Relaxed structures: K2NaNbSe4

Films of K2NaNbSe4 were cut with (001) or (100) faces. Each has the bulk's composition, and bare surfaces. Indices refer to the conventional cell of the ordered crystal (I-42m). The in-plane lattice was held at the bulk's, and all atoms relaxed.

K2NaNbSe4 (I-42m), relaxed in HSE06:
{"group": "I-42m", "cell": {"a": 8.144, "c": 7.383}, "sites": [["K", "4c", 0, 0.5, 0], ["Na", "2a", 0, 0, 0], ["Nb", "2b", 0, 0, 0.5], ["Se", "8i", 0.1684, 0.1684, 0.6929]]}

K2NaNbSe4 (I-42m), relaxed in r2SCAN:
{"group": "I-42m", "cell": {"a": 8.09, "c": 7.339}, "sites": [["K", "4c", 0, 0.5, 0], ["Na", "2a", 0, 0, 0], ["Nb", "2b", 0, 0, 0.5], ["Se", "8i", 0.1701, 0.1701, 0.6952]]}

The (001) surface of K2NaNbSe4 (I-42m), 10.9 Å film, relaxed in HSE06:
24
Lattice="8.1436 0 0 0 8.1436 0 0 0 23.113" pbc="T T F"
Se 6.764 1.38 6.459
Se 1.38 6.764 6.459
K 4.072 0 7.707
K 0 4.072 7.707
Nb 0 0 7.822
Na 4.072 4.072 8.133
Se 1.412 1.412 9.221
Se 6.731 6.731 9.221
Se 5.458 2.686 10.159
Se 2.686 5.458 10.159
Na 0 0 11.557
K 4.072 0 11.557
K 0 4.072 11.557
Nb 4.072 4.072 11.557
Se 2.686 2.686 12.954
Se 5.458 5.458 12.954
Se 6.731 1.412 13.892
Se 1.412 6.731 13.892
Na 4.072 4.072 14.98
Nb 0 0 15.291
K 4.072 0 15.406
K 0 4.072 15.406
Se 1.38 1.38 16.654
Se 6.764 6.764 16.654

The (001) surface of K2NaNbSe4 (I-42m), 10.9 Å film, relaxed in PBEsol:
24
Lattice="7.968 0 0 0 7.968 0 0 0 23.113" pbc="T T F"
Se 6.59 1.378 6.538
Se 1.378 6.59 6.538
K 3.984 0 7.811
K 0 3.984 7.811
Nb 0 0 7.909
Na 3.984 3.984 8.132
Se 1.419 1.419 9.298
Se 6.549 6.549 9.298
Se 5.374 2.594 10.157
Se 2.594 5.374 10.157
Na 0 0 11.557
K 3.984 0 11.557
K 0 3.984 11.557
Nb 3.984 3.984 11.557
Se 2.594 2.594 12.956
Se 5.374 5.374 12.956
Se 6.549 1.419 13.815
Se 1.419 6.549 13.815
Na 3.984 3.984 14.981
Nb 0 0 15.205
K 3.984 0 15.302
K 0 3.984 15.302
Se 1.378 1.378 16.575
Se 6.59 6.59 16.575

The (001) surface of K2NaNbSe4 (I-42m), 10.9 Å film, relaxed in r2SCAN:
24
Lattice="8.0914 0 0 0 8.0914 0 0 0 23.113" pbc="T T F"
Se 6.705 1.386 6.486
Se 1.386 6.705 6.486
K 4.046 0 7.773
K 0 4.046 7.773
Nb 0 0 7.851
Na 4.046 4.046 8.106
Se 1.416 1.416 9.26
Se 6.675 6.675 9.26
Se 5.434 2.657 10.145
Se 2.657 5.434 10.145
Na 0 0 11.557
K 4.046 0 11.557
K 0 4.046 11.557
Nb 4.046 4.046 11.557
Se 2.657 2.657 12.968
Se 5.434 5.434 12.968
Se 6.675 1.416 13.853
Se 1.416 6.675 13.853
Na 4.046 4.046 15.007
Nb 0 0 15.262
K 4.046 0 15.34
K 0 4.046 15.34
Se 1.386 1.386 16.627
Se 6.705 6.705 16.627

The (100) surface of K2NaNbSe4 (I-42m), 12.0 Å film, relaxed in HSE06:
24
Lattice="8.1436 0 0 0 7.3839 0 0 0 23.7237" pbc="T T F"
Se 2.593 1.355 6.457
Se 5.55 6.029 6.457
Na 4.072 3.692 7.634
Nb 4.072 0 7.761
K 0 3.692 7.827
K 0 0 8.091
Se 5.405 1.504 9.126
Se 2.739 5.88 9.126
Se 1.365 2.261 10.492
Se 6.779 5.123 10.492
Na 0 0 11.862
K 4.072 0 11.862
Nb 0 3.692 11.862
K 4.072 3.692 11.862
Se 6.779 2.261 13.231
Se 1.365 5.123 13.231
Se 2.739 1.504 14.598
Se 5.405 5.88 14.598
K 0 0 15.633
K 0 3.692 15.897
Nb 4.072 0 15.963
Na 4.072 3.692 16.09
Se 5.55 1.355 17.267
Se 2.593 6.029 17.267

The (100) surface of K2NaNbSe4 (I-42m), 12.0 Å film, relaxed in PBEsol:
24
Lattice="7.968 0 0 0 7.2749 0 0 0 23.7237" pbc="T T F"
Se 2.515 1.355 6.563
Se 5.453 5.92 6.563
Na 3.984 3.637 7.775
Nb 3.984 0 7.88
K 0 3.637 7.865
K 0 0 8.174
Se 5.328 1.495 9.247
Se 2.64 5.78 9.247
Se 1.37 2.217 10.479
Se 6.598 5.058 10.479
Na 0 0 11.862
K 3.984 0 11.862
Nb 0 3.637 11.862
K 3.984 3.637 11.862
Se 6.598 2.217 13.245
Se 1.37 5.058 13.245
Se 2.64 1.495 14.477
Se 5.328 5.78 14.477
K 0 0 15.549
Nb 3.984 0 15.844
K 0 3.637 15.859
Na 3.984 3.637 15.949
Se 5.453 1.355 17.161
Se 2.515 5.92 17.161

The (100) surface of K2NaNbSe4 (I-42m), 12.0 Å film, relaxed in r2SCAN:
24
Lattice="8.0914 0 0 0 7.3402 0 0 0 23.7237" pbc="T T F"
Se 2.558 1.361 6.487
Se 5.533 5.979 6.487
Na 4.046 3.67 7.667
Nb 4.046 0 7.793
K 0 3.67 7.817
K 0 0 8.138
Se 5.38 1.514 9.163
Se 2.712 5.827 9.163
Se 1.369 2.232 10.486
Se 6.722 5.108 10.486
Na 0 0 11.862
K 4.046 0 11.862
Nb 0 3.67 11.862
K 4.046 3.67 11.862
Se 6.722 2.232 13.238
Se 1.369 5.108 13.238
Se 2.712 1.514 14.561
Se 5.38 5.827 14.561
K 0 0 15.586
Nb 4.046 0 15.931
K 0 3.67 15.907
Na 4.046 3.67 16.057
Se 5.533 1.361 17.237
Se 2.558 5.979 17.237
